Relaxed structures: Sr2Cu2SiGe3

In Sr2Cu2SiGe3, every Si atom was replaced by Ga, Cd or Sn. Each began in the structure of Sr2Cu2SiGe3, and the atoms and the lattice relaxed within its symmetry.

Sr2Cu2SiGe3 (Amm2), relaxed in PBEsol (our DFT code):
{"group": "Amm2", "cell": {"a": 4.094, "b": 4.389, "c": 17.617}, "sites": [["Cu", "2a", 0, 0, 0.6749], ["Cu", "2b", 0.5, 0, 0.3275], ["Ge", "2a", 0, 0, 0.2489], ["Ge", "2a", 0, 0, 0.5376], ["Ge", "2b", 0.5, 0, 0.7516], ["Si", "2b", 0.5, 0, 0.4602], ["Sr", "2a", 0, 0, 0.8934], ["Sr", "2b", 0.5, 0, 0.1059]]}

Sr2Cu2SiGe3 (Amm2), relaxed in optB88-vdW (CP2K):
{"group": "Amm2", "cell": {"a": 4.149, "b": 4.55, "c": 18.107}, "sites": [["Cu", "2a", 0, 0, 0.6743], ["Cu", "2b", 0.5, 0, 0.3293], ["Ge", "2a", 0, 0, 0.2479], ["Ge", "2a", 0, 0, 0.5374], ["Ge", "2b", 0.5, 0, 0.7523], ["Si", "2b", 0.5, 0, 0.4599], ["Sr", "2a", 0, 0, 0.8948], ["Sr", "2b", 0.5, 0, 0.1042]]}

Sr2Cu2GaGe3 (Amm2), relaxed in PBEsol (our DFT code):
{"group": "Amm2", "cell": {"a": 4.202, "b": 4.343, "c": 17.706}, "sites": [["Cu", "2a", 0, 0, 0.6761], ["Cu", "2b", 0.5, 0, 0.3236], ["Ga", "2b", 0.5, 0, 0.462], ["Ge", "2a", 0, 0, 0.2501], ["Ge", "2a", 0, 0, 0.5382], ["Ge", "2b", 0.5, 0, 0.7501], ["Sr", "2a", 0, 0, 0.8911], ["Sr", "2b", 0.5, 0, 0.1089]]}

Sr2Cu2GaGe3 (Amm2), relaxed in optB88-vdW (CP2K):
{"group": "Amm2", "cell": {"a": 4.293, "b": 4.502, "c": 18.125}, "sites": [["Cu", "2a", 0, 0, 0.6756], ["Cu", "2b", 0.5, 0, 0.3246], ["Ga", "2b", 0.5, 0, 0.4616], ["Ge", "2a", 0, 0, 0.2495], ["Ge", "2a", 0, 0, 0.5381], ["Ge", "2b", 0.5, 0, 0.7505], ["Sr", "2a", 0, 0, 0.8925], ["Sr", "2b", 0.5, 0, 0.1074]]}

Sr2Cu2CdGe3 (Amm2), relaxed in PBEsol (our DFT code):
{"group": "Amm2", "cell": {"a": 4.411, "b": 4.274, "c": 17.948}, "sites": [["Cd", "2b", 0.5, 0, 0.5368], ["Cu", "2a", 0, 0, 0.3216], ["Cu", "2b", 0.5, 0, 0.6838], ["Ge", "2a", 0, 0, 0.4567], ["Ge", "2a", 0, 0, 0.7496], ["Ge", "2b", 0.5, 0, 0.2515], ["Sr", "2a", 0, 0, 0.113], ["Sr", "2b", 0.5, 0, 0.887]]}

Sr2Cu2CdGe3 (Amm2), relaxed in optB88-vdW (CP2K):
{"group": "Amm2", "cell": {"a": 4.557, "b": 4.389, "c": 18.342}, "sites": [["Cd", "2b", 0.5, 0, 0.5376], ["Cu", "2a", 0, 0, 0.3215], ["Cu", "2b", 0.5, 0, 0.6838], ["Ge", "2a", 0, 0, 0.4566], ["Ge", "2a", 0, 0, 0.7491], ["Ge", "2b", 0.5, 0, 0.2517], ["Sr", "2a", 0, 0, 0.112], ["Sr", "2b", 0.5, 0, 0.8878]]}

Sr2Cu2SnGe3 (Amm2), relaxed in PBEsol (our DFT code):
{"group": "Amm2", "cell": {"a": 4.291, "b": 4.388, "c": 18.111}, "sites": [["Cu", "2a", 0, 0, 0.6795], ["Cu", "2b", 0.5, 0, 0.3173], ["Ge", "2a", 0, 0, 0.2491], ["Ge", "2a", 0, 0, 0.5466], ["Ge", "2b", 0.5, 0, 0.7489], ["Sn", "2b", 0.5, 0, 0.4608], ["Sr", "2a", 0, 0, 0.8855], ["Sr", "2b", 0.5, 0, 0.1122]]}

Sr2Cu2SnGe3 (Amm2), relaxed in optB88-vdW (CP2K):
{"group": "Amm2", "cell": {"a": 4.399, "b": 4.572, "c": 18.503}, "sites": [["Cu", "2a", 0, 0, 0.6804], ["Cu", "2b", 0.5, 0, 0.3159], ["Ge", "2a", 0, 0, 0.2488], ["Ge", "2a", 0, 0, 0.5473], ["Ge", "2b", 0.5, 0, 0.7491], ["Sn", "2b", 0.5, 0, 0.4606], ["Sr", "2a", 0, 0, 0.8862], ["Sr", "2b", 0.5, 0, 0.1117]]}
